Computed properties of NaBa6Sc (P-6m2)

The starting structure is that of Ba3Sr (P6_3/mmc), with Sr replaced by equal parts of Na and Sc in one ordered arrangement.

Method
The geometry is from PBE (VASP, 520 eV cutoff) under symmetry constraints. Values from the machine-learned potential PET-MAD-S 1.6 follow a separate relaxation.

Computing times, on virtual CPUs of a shared server
Method | k-points | One run
PBE (VASP) | 5×5×6 | not given
SCAN (GPAW) | 5×5×6 | 33 min on 8 CPUs
PET-MAD-S 1.6 | n/a | under 1 s on 1 CPU
One run is the wall time to compute the 8-atom cell from scratch, at fixed geometry with those k-points, plus any analysis of its bands, orbitals and charges, which differs between methods.

The density of states is a broadened average over interpolated bands, and can be 20% or more from the value at the Fermi level itself.

Properties
Property | PBE | PET-MAD-S 1.6
Formation energy (eV/atom) | 0.182 | 0.201
Volume per atom (Å³) | 53.05 | 51.98
Density of states at E_F (states/eV per atom) | 1.97 | n/a

It has no band gap in PBE, and the states at the Fermi level are mainly Ba d and Sc d.

Stability
At 0 K, PET-MAD-S 1.6 finds a vibration that is very soft or unstable. In PBE it is unstable against its elements.

Structure
The crystal is hexagonal (P-6m2). Its primitive cell in extended XYZ format, in Å:
8
Lattice="8.4427 0 0 -4.2214 7.3116 0 0 0 6.8751" pbc="T T T"
Na 0 4.874 3.438
Sc 4.221 2.437 0
Ba 2.186 1.262 3.438
Ba 6.257 1.262 3.438
Ba 4.221 4.787 3.438
Ba 2.088 6.08 0
Ba -2.088 6.08 0
Ba 0 2.463 0